Computed properties of Fe3CoPt2 (P2/m)

This crystal was derived from Fe3CoPd2 (P2/m; itself made from FePd by substitution) by replacing Pd by Pt.

How was it computed?
The geometry is from PBEsol (VASP, 450 eV cutoff) under symmetry constraints. Single-point runs followed with r2SCAN (VASP) and vdW-DF2 (VASP). Values from the machine-learned potential PET-OMat-S follow a separate relaxation.

Computing times, on virtual CPUs of a shared AMD EPYC server
Method | k-points | One run
PBEsol (VASP) | 9×15×6 | not given
vdW-DF2 (VASP) | 9×15×6 | not given
r2SCAN (VASP) | 9×15×6 | not given
PET-OMat-S | n/a | under 1 s on 1 CPU
PBEsol+DMFT (w2dynamics) | 14×8×6 | 18 min on 8 CPUs
One run is the wall time to compute the 6-atom cell from scratch, at fixed geometry with those k-points, plus any analysis of its bands, orbitals and charges, which differs between methods. DMFT's k-points and times are for primitive cells, which can have fewer atoms, and one run covers its bands and all the iterations of its loop.

vdW-DF2 is the second nonlocal van der Waals functional, made for molecules. The density of states is a broadened average over interpolated bands, and can be 20% or more from the value at the Fermi level itself. Bulk Fe3CoPt2 (Fe3CoPt2) was computed with parallel spins. At its relaxed geometry under PBEsol, one antiparallel start ends about 120 meV per magnetic atom higher, and no other order was tried.

Where are the atoms?
Monoclinic, P2/m (No. 10), with a = 4.395 Å, b = 2.707 Å, c = 6.397 Å, β = 96.8°
Fe 1a (0, 0, 0), 2m (0.701, 0, 0.296)
Co 1e (1/2, 1/2, 0)
Pt 2n (0.212, 1/2, 0.347)

What does the calculation predict?
Property | Method and value
Formation energy (eV/atom) | PBEsol gives −0.109, PET-OMat-S gives −0.145
Spin moment per atom (μB) | PBEsol gives 1.78, r2SCAN gives 1.92, vdW-DF2 gives 1.72
Volume per atom (Å³) | PBEsol gives 12.59, PET-OMat-S gives 13.17
Bulk modulus (GPa) | PET-OMat-S gives 205
Density of states within 0.4 eV of E_F (states/eV per atom) | PBEsol gives 0.77, r2SCAN gives 0.50, vdW-DF2 gives 0.88

It has no band gap in PBEsol. Dynamical mean-field theory (PBEsol+DMFT in w2dynamics; U = 7.3 eV and J = 0.88 eV on Co d; U = 6.6 eV and J = 0.82 eV on Fe d) describes the paramagnet at 600 K. Such results depend on U and J. The paramagnet is a bad metal, in which d electrons of Fe scatter too strongly to form quasiparticles, so it has no mass enhancement. It has unscreened d moments of up to 2.4 μB.

What is known of its stability?
At 0 K, PET-OMat-S finds no imaginary vibration in a supercell of 24 atoms.